CaAlF5 (Immm)

This crystal was built from CaCrF5 (Immm) by replacing Cr by Co, then replacing Co by Al.

How was it computed?
r2SCAN: meta-GGA DFT (VASP), gave the structure
HSE06: hybrid DFT (VASP), at the r2SCAN geometry
PBEsol: plane-wave DFT (VASP), relaxed for itself

Computing times, on virtual CPUs of a shared Intel Xeon server
Method | k-points | One run
r2SCAN (VASP) | 5×5×4 | 4.8 min on 6 CPUs
PBEsol (VASP) | 5×5×4 | 1.7 min on 4 CPUs
mBJ (VASP) | 5×5×4 | 9.7 min on 1 CPU
CAM-B3LYP (VASP) | 3×3×2 | 3.7 min on 12 CPUs
HSE06 (VASP) | 3×3×2 | 3.7 min on 12 CPUs
HSE06+BSE (VASP) | 4×4×3 | 12 min on 16 CPUs
One run is the wall time to compute the 14-atom cell from scratch, at fixed geometry with those k-points, plus any analysis of its bands, orbitals and charges, which differs between methods. The time of a method with +BSE in its name includes its semilocal bands and screening, but not the run whose gap it borrows.

A machine-learned potential finds that this structure, once disturbed, distorts and gains at least 5 meV per atom.

What does the calculation predict?
Method | Band gap (eV) | Formation energy (eV/atom) | Volume per atom (Å³) | Harmonic-mean electron mass (m_e)
r2SCAN | 7.98 | −4.037 | 13.37 | 0.605
HSE06 | 9.45 | n/a | n/a | n/a
PBEsol | 7.11 | −3.741 | 13.38 | 0.590

In r2SCAN the valence edge is mainly F p; the conduction edge is mainly F s and Ca s. CAM-B3LYP typically makes a semiconductor's gap 2.5 eV too wide. The hybrid CAM-B3LYP in the program VASP disagrees on the band gap, giving 12.59 eV. Excitons were added by the Bethe-Salpeter equation (HSE06+BSE, in VASP), on r2SCAN bands moved rigidly to the gap of HSE06. A supercell's folded zone can make an indirect gap and its exciton count as direct. In tests, such excitons' binding energies lay 10 to 90% above those of published calculations. The ions are held still. In a polar crystal their screening weakens the real binding, at times severalfold if it is well under 1 eV. The equation's k-mesh and limited bands can put its refractive index 5% off, or 10% near the absorption edge. HSE06's gap is often 1 to 3 eV too narrow in a wide-gap crystal, and about 1 eV in a thin film, which puts the excitons too low by as much, and an index up to 15% too high. In HSE06+BSE, the lowest direct exciton's binding energy is 1.86 eV, the lowest bright exciton's energy is 7.89 eV and the mean refractive index at 589 nm is 1.41. The binding energy counts from the smallest direct gap, and that exciton is dark or weak.

What has been measured?
A sample of this composition has been made, with a cell that fits C2/c (Hemon et al., 1991).

What is known of its stability?
At 0 K, the machine-learned potential SevenNet-0 finds no imaginary vibration in a supercell of 56 atoms.

Where are the atoms?
{"space_group": "Immm (No. 71)", "abc_angstrom": [3.682, 6.408, 7.932], "angles": [90, 90, 90], "sites": [["F", "2d", 0, 0.5, 0], ["F", "4h", 0.5, 0.2163, 0], ["F", "4i", 0, 0, 0.2774], ["Ca", "2a", 0, 0, 0], ["Al", "2c", 0, 0, 0.5]]}

Ca has 6 F at 2.20 to 2.30 Å; Al has 6 F at 1.77 to 1.84 Å.